Relaxed structures: MgLa14Bi

One point defect at a time was put into MgLa14Bi: La vacancy (site 3 of 5); Bi-on-La antisite (site 4 of 5); La interstitial. The perfect cell has 32 atoms. Its lattice was held, and the atoms relaxed.

A neutral La vacancy (site 3 of 5) in MgLa14Bi (P4/mmm), 32-atom cell, relaxed in r2SCAN:
{"group": "Fmmm", "cell": {"a": 14.489, "b": 14.489, "c": 21.367}, "sites": [["Bi", "8g", 0.2434, 0, 0], ["La", "4a", 0, 0, 0], ["La", "8c", 0, 0.25, 0.25], ["La", "8d", 0.25, 0, 0.25], ["La", "8e", 0.25, 0.25, 0], ["La", "8f", 0.25, 0.25, 0.25], ["La", "8i", 0, 0, 0.2521], ["La", "32p", 0.1218, 0.1206, 0.385], ["La", "32p", 0.1254, 0.1258, 0.1217], ["Mg", "8h", 0, 0.2443, 0]]}

A neutral La vacancy (site 3 of 5) in MgLa14Bi (P4/mmm), 32-atom cell, relaxed in PBEsol:
{"group": "Fmmm", "cell": {"a": 14.2, "b": 14.2, "c": 20.624}, "sites": [["Bi", "8g", 0.2453, 0, 0], ["La", "4a", 0, 0, 0], ["La", "8c", 0, 0.25, 0.25], ["La", "8d", 0.25, 0, 0.25], ["La", "8e", 0.25, 0.25, 0], ["La", "8f", 0.25, 0.25, 0.25], ["La", "8i", 0, 0, 0.2531], ["La", "32p", 0.1234, 0.1214, 0.382], ["La", "32p", 0.1257, 0.124, 0.1236], ["Mg", "8h", 0, 0.2453, 0]]}

A neutral Bi-on-La antisite (site 4 of 5) in MgLa14Bi (P4/mmm), 32-atom cell, relaxed in r2SCAN:
{"group": "Fmmm", "cell": {"a": 14.489, "b": 14.489, "c": 21.367}, "sites": [["Bi", "4b", 0, 0, 0.5], ["Bi", "8d", 0.25, 0, 0.25], ["La", "4a", 0, 0, 0], ["La", "8e", 0.25, 0.25, 0], ["La", "8f", 0.25, 0.25, 0.25], ["La", "8g", 0.2449, 0, 0.5], ["La", "8h", 0, 0.2461, 0], ["La", "8i", 0, 0, 0.2491], ["La", "32p", 0.121, 0.1185, 0.3755], ["La", "32p", 0.1263, 0.1244, 0.1277], ["Mg", "8c", 0, 0.25, 0.25]]}

A neutral Bi-on-La antisite (site 4 of 5) in MgLa14Bi (P4/mmm), 32-atom cell, relaxed in PBEsol:
{"group": "Fmmm", "cell": {"a": 14.2, "b": 14.2, "c": 20.624}, "sites": [["Bi", "4b", 0, 0, 0.5], ["Bi", "8d", 0.25, 0, 0.25], ["La", "4a", 0, 0, 0], ["La", "8e", 0.25, 0.25, 0], ["La", "8f", 0.25, 0.25, 0.25], ["La", "8g", 0.2452, 0, 0.5], ["La", "8h", 0, 0.2491, 0], ["La", "8i", 0, 0, 0.2489], ["La", "32p", 0.1223, 0.1193, 0.3763], ["La", "32p", 0.127, 0.1236, 0.1267], ["Mg", "8c", 0, 0.25, 0.25]]}

A neutral La interstitial in MgLa14Bi (P4/mmm), 32-atom cell, relaxed in r2SCAN (doubtful: the result may have an error that comes from the set-up or the analysis):
{"group": "I4mm", "cell": {"a": 10.245, "c": 21.367}, "sites": [["Bi", "4b", 0, 0.5, 0.2447], ["La", "2a", 0, 0, 0.4701], ["La", "2a", 0, 0, 0.6369], ["La", "2a", 0, 0, 0.9861], ["La", "4b", 0, 0.5, 0.4879], ["La", "8c", 0.2316, 0.2316, 0.7414], ["La", "8c", 0.2432, 0.2432, 0.4944], ["La", "8d", 0, 0.2425, 0.1183], ["La", "8d", 0, 0.2469, 0.3585], ["La", "8d", 0, 0.2776, 0.8682], ["La", "8d", 0, 0.2952, 0.6172], ["Mg", "2a", 0, 0, 0.2396], ["Mg", "2a", 0, 0, 0.7852]]}

A neutral La interstitial in MgLa14Bi (P4/mmm), 32-atom cell, relaxed in PBEsol (doubtful: the result may have an error that comes from the set-up or the analysis):
{"group": "I4mm", "cell": {"a": 10.041, "c": 20.624}, "sites": [["Bi", "4b", 0, 0.5, 0.2447], ["La", "2a", 0, 0, 0.473], ["La", "2a", 0, 0, 0.6382], ["La", "2a", 0, 0, 0.9885], ["La", "4b", 0, 0.5, 0.4862], ["La", "8c", 0.2363, 0.2363, 0.7417], ["La", "8c", 0.2461, 0.2461, 0.4934], ["La", "8d", 0, 0.2472, 0.1162], ["La", "8d", 0, 0.2472, 0.3606], ["La", "8d", 0, 0.2732, 0.8694], ["La", "8d", 0, 0.2927, 0.6161], ["Mg", "2a", 0, 0, 0.2385], ["Mg", "2a", 0, 0, 0.7851]]}
